Relaxed structures: SrCuSn

In SrCuSn, every Sn atom was replaced by Si or Sb. Each began in the structure of SrCuSn, and the atoms and the lattice relaxed within its symmetry.

SrCuSn (P63/mmc), relaxed in vdW-DF3-opt1 (Quantum ESPRESSO):
{"group": "P6_3/mmc", "cell": {"a": 4.45, "c": 9.119}, "sites": [["Cu", "2c", "1/3", "2/3", 0.25], ["Sn", "2d", "1/3", "2/3", 0.75], ["Sr", "2a", 0, 0, 0]]}

SrCuSn (P63/mmc), relaxed in r2SCAN+SOC (our DFT code):
{"group": "P6_3/mmc", "cell": {"a": 4.428, "c": 9.617}, "sites": [["Cu", "2c", "1/3", "2/3", 0.25], ["Sn", "2d", "1/3", "2/3", 0.75], ["Sr", "2a", 0, 0, 0]]}

SrCuSn (P63/mmc), relaxed in HISS+SOC (our DFT code):
{"group": "P6_3/mmc", "cell": {"a": 4.447, "c": 9.677}, "sites": [["Cu", "2c", "1/3", "2/3", 0.25], ["Sn", "2d", "1/3", "2/3", 0.75], ["Sr", "2a", 0, 0, 0]]}

SrCuSi (P63/mmc), relaxed in r2SCAN (our DFT code):
{"group": "P6_3/mmc", "cell": {"a": 4.083, "c": 9.408}, "sites": [["Cu", "2c", "1/3", "2/3", 0.25], ["Si", "2d", "1/3", "2/3", 0.75], ["Sr", "2a", 0, 0, 0]]}

SrCuSi (P63/mmc), relaxed in vdW-DF3-opt1 (Quantum ESPRESSO):
{"group": "P6_3/mmc", "cell": {"a": 4.068, "c": 9.247}, "sites": [["Cu", "2c", "1/3", "2/3", 0.25], ["Si", "2d", "1/3", "2/3", 0.75], ["Sr", "2a", 0, 0, 0]]}

SrCuSi (P63/mmc), relaxed in r2SCAN+SOC (our DFT code):
{"group": "P6_3/mmc", "cell": {"a": 4.081, "c": 9.417}, "sites": [["Cu", "2c", "1/3", "2/3", 0.25], ["Si", "2d", "1/3", "2/3", 0.75], ["Sr", "2a", 0, 0, 0]]}

SrCuSi (P63/mmc), relaxed in HSE06 (our DFT code):
{"group": "P6_3/mmc", "cell": {"a": 4.115, "c": 9.401}, "sites": [["Cu", "2c", "1/3", "2/3", 0.25], ["Si", "2d", "1/3", "2/3", 0.75], ["Sr", "2a", 0, 0, 0]]}

SrCuSi (P63/mmc), relaxed in HISS+SOC (our DFT code):
{"group": "P6_3/mmc", "cell": {"a": 4.111, "c": 9.391}, "sites": [["Cu", "2c", "1/3", "2/3", 0.25], ["Si", "2d", "1/3", "2/3", 0.75], ["Sr", "2a", 0, 0, 0]]}

SrCuSb (P63/mmc), relaxed in vdW-DF3-opt1 (Quantum ESPRESSO):
{"group": "P6_3/mmc", "cell": {"a": 4.484, "c": 8.703}, "sites": [["Cu", "2c", "1/3", "2/3", 0.25], ["Sb", "2d", "1/3", "2/3", 0.75], ["Sr", "2a", 0, 0, 0]]}

SrCuSb (P63/mmc), relaxed in r2SCAN+SOC (our DFT code):
{"group": "P6_3/mmc", "cell": {"a": 4.508, "c": 8.898}, "sites": [["Cu", "2c", "1/3", "2/3", 0.25], ["Sb", "2d", "1/3", "2/3", 0.75], ["Sr", "2a", 0, 0, 0]]}

SrCuSb (P63/mmc), relaxed in HISS+SOC (our DFT code):
{"group": "P6_3/mmc", "cell": {"a": 4.538, "c": 8.832}, "sites": [["Cu", "2c", "1/3", "2/3", 0.25], ["Sb", "2d", "1/3", "2/3", 0.75], ["Sr", "2a", 0, 0, 0]]}
